Relaxed structures: Hf6PtSn

In Hf6PtSn, one Pt atom in 4 was replaced by Fe, Ag or Au. All runs used one cell of 32 atoms, in which the atoms and the lattice relaxed.

Hf6PtSn (Pm-3), relaxed in r2SCAN:
{"group": "Pm-3", "cell": {"a": 5.471}, "sites": [["Hf", "6g", 0, 0.2437, 0.5], ["Pt", "1a", 0, 0, 0], ["Sn", "1b", 0.5, 0.5, 0.5]]}

Hf6PtSn (Pm-3), relaxed in PBEsol:
{"group": "Pm-3", "cell": {"a": 5.42}, "sites": [["Hf", "6g", 0, 0.2444, 0.5], ["Pt", "1a", 0, 0, 0], ["Sn", "1b", 0.5, 0.5, 0.5]]}

Fe substituting for Pt in Hf6PtSn (Pm-3), 1 in 4, spin-polarized, relaxed in r2SCAN:
{"group": "Im-3", "cell": {"a": 10.954}, "sites": [["Fe", "2a", 0, 0, 0], ["Hf", "24g", 0, 0.1223, 0.2496], ["Hf", "24g", 0, 0.3788, 0.2514], ["Pt", "6b", 0, 0, 0.5], ["Sn", "8c", 0.25, 0.25, 0.25]]}

Fe substituting for Pt in Hf6PtSn (Pm-3), 1 in 4, spin-polarized, relaxed in PBEsol:
{"group": "Im-3", "cell": {"a": 10.833}, "sites": [["Fe", "2a", 0, 0, 0], ["Hf", "24g", 0, 0.1224, 0.247], ["Hf", "24g", 0, 0.3784, 0.2514], ["Pt", "6b", 0, 0, 0.5], ["Sn", "8c", 0.25, 0.25, 0.25]]}

Ag substituting for Pt in Hf6PtSn (Pm-3), 1 in 4, relaxed in r2SCAN:
{"group": "Im-3", "cell": {"a": 10.971}, "sites": [["Ag", "2a", 0, 0, 0], ["Hf", "24g", 0, 0.1221, 0.2552], ["Hf", "24g", 0, 0.3774, 0.2504], ["Pt", "6b", 0, 0, 0.5], ["Sn", "8c", 0.25, 0.25, 0.25]]}

Ag substituting for Pt in Hf6PtSn (Pm-3), 1 in 4, relaxed in PBEsol:
{"group": "Im-3", "cell": {"a": 10.865}, "sites": [["Ag", "2a", 0, 0, 0], ["Hf", "24g", 0, 0.1224, 0.2551], ["Hf", "24g", 0, 0.3772, 0.2505], ["Pt", "6b", 0, 0, 0.5], ["Sn", "8c", 0.25, 0.25, 0.25]]}

Au substituting for Pt in Hf6PtSn (Pm-3), 1 in 4, relaxed in r2SCAN:
{"group": "Im-3", "cell": {"a": 10.959}, "sites": [["Au", "2a", 0, 0, 0], ["Hf", "24g", 0, 0.122, 0.2535], ["Hf", "24g", 0, 0.3776, 0.2501], ["Pt", "6b", 0, 0, 0.5], ["Sn", "8c", 0.25, 0.25, 0.25]]}

Au substituting for Pt in Hf6PtSn (Pm-3), 1 in 4, relaxed in PBEsol:
{"group": "Im-3", "cell": {"a": 10.855}, "sites": [["Au", "2a", 0, 0, 0], ["Hf", "24g", 0, 0.1223, 0.2534], ["Hf", "24g", 0, 0.3774, 0.25], ["Pt", "6b", 0, 0, 0.5], ["Sn", "8c", 0.25, 0.25, 0.25]]}
